Orthorhombic InGa6As5Sb2 from first principles

The starting structure is that of GaAs (F-43m), with 1/7 of the Ga replaced by In and 2/7 of the As replaced by Sb in one ordered arrangement.

How was it computed?
The geometry is from r2SCAN (our DFT code, 500 eV cutoff) under symmetry constraints. Single-point runs followed with the hybrid HSE06 (VASP). Values from PBEsol (our DFT code) follow a separate relaxation.

Computing times, on virtual CPUs of a shared AMD EPYC server
Method | k-points | One run
r2SCAN (our DFT code) | 6×6×6 | 1.9 min on 2 CPUs
PBEsol (our DFT code) | 6×6×6 | 1.8 min on 1 CPU
r2SCAN+rVV10+SOC (our DFT code) | 6×6×6 | 2 min on 6 CPUs
TASK (VASP) | 6×6×6 | not given
HSE06 (VASP) | 3×3×3 | not given
HSEsol (VASP) | 3×3×3 | not given
One run is the wall time to compute the 14-atom cell from scratch, at fixed geometry with those k-points, plus any analysis of its bands, orbitals and charges, which differs between methods.

Spin-orbit coupling is left out of the properties listed below, though the crystal holds Sb.

What does the calculation predict?
Property | Method and value
Band gap (eV) | r2SCAN gives 0.14, HSE06 gives 0.53, PBEsol gives 0.00
Formation energy (eV/atom) | r2SCAN gives −0.350, PBEsol gives −0.213
Volume per atom (Å³) | r2SCAN gives 25.21, PBEsol gives 25.04
Bulk modulus (GPa) | PBEsol gives 61

The r2SCAN gap is so narrow that the bands may be crossed or inverted. The tight-binding model GFN1-xTB has no result, as it failed a test of convergence.

What is known of its stability?
At 0 K, r2SCAN finds no imaginary vibration at the zone centre.

Where are the atoms?
data_InGa6As5Sb2
_symmetry_space_group_name_H-M 'Imm2'
_symmetry_Int_Tables_number 44
_cell_length_a 4.143
_cell_length_b 4.151
_cell_length_c 41.037
_cell_angle_alpha 90
_cell_angle_beta 90
_cell_angle_gamma 90
loop_
_atom_site_label
_atom_site_fract_x
_atom_site_fract_y
_atom_site_fract_z
Ga1 0 0 0.0053
Ga2 0 0 0.5722
Ga3 0 0 0.139
Ga4 0 0 0.706
Ga5 0 0 0.8609
Ga6 0 0 0.4382
As1 0 0.5 0.1056
As2 0.5 0 0.1725
As3 0 0.5 0.2392
As4 0.5 0 0.4718
As5 0.5 0 0.0388
In1 0 0 0.2782
Sb1 0.5 0 0.3227
Sb2 0 0.5 0.3996